Relaxed structures: TaNbV2O10

Shear strain was applied to TaNbV2O10 between [100] and [001]. The strain is the decrease of the right angle between them, in hundredths of a radian. Only the atoms relaxed in the strained cells.

TaNbV2O10 (P4), +1.12% shear strain between [100] and [001], relaxed in PBEsol (VASP):
14
Lattice="6.7935 0.038 0 0 0 -6.7935 0.0224 4.0022 0" pbc="T T T"
O 1.99 1.063 -6.754
O 3.444 2.97 -5.374
O 6.769 1.095 -4.821
O 3.387 1.005 -3.397
V 0.013 2.001 -3.397
O 1.425 2.965 -3.437
O 5.379 2.977 -3.357
Ta 3.401 3.174 -3.397
O 0.055 1.056 -1.973
O 3.364 2.971 -1.419
Nb 0.018 0.814 0
O 4.837 1.087 -0.04
V 3.406 2.019 0
O 0.033 3.028 0

TaNbV2O10 (P4), +2.25% shear strain between [100] and [001], relaxed in PBEsol (VASP):
14
Lattice="6.7935 0.0764 0 0 0 -6.7935 0.045 4.0022 0" pbc="T T T"
O 2.007 1.07 -6.753
O 3.452 2.988 -5.373
O 6.784 1.134 -4.821
O 3.377 1.024 -3.396
V 0.026 2.001 -3.397
O 1.43 2.978 -3.437
O 5.384 3.003 -3.355
Ta 3.406 3.192 -3.396
O 0.072 1.057 -1.973
O 3.37 2.989 -1.419
Nb 0.036 0.814 0
O 4.854 1.118 -0.041
V 3.416 2.038 0
O 0.066 3.029 0

TaNbV2O10 (P4), +3.38% shear strain between [100] and [001], relaxed in PBEsol (VASP):
14
Lattice="6.7935 0.1148 0 0 0 -6.7935 0.0676 4.0022 0" pbc="T T T"
O 2.024 1.076 -6.753
O 3.459 3.006 -5.372
O 6.799 1.174 -4.822
O 3.366 1.042 -3.396
V 0.039 2.002 -3.397
O 1.435 2.991 -3.437
O 5.39 3.028 -3.355
Ta 3.41 3.211 -3.396
O 0.087 1.058 -1.973
O 3.376 3.007 -1.42
Nb 0.054 0.815 -0.001
O 4.871 1.149 -0.042
V 3.426 2.056 0
O 0.1 3.03 0
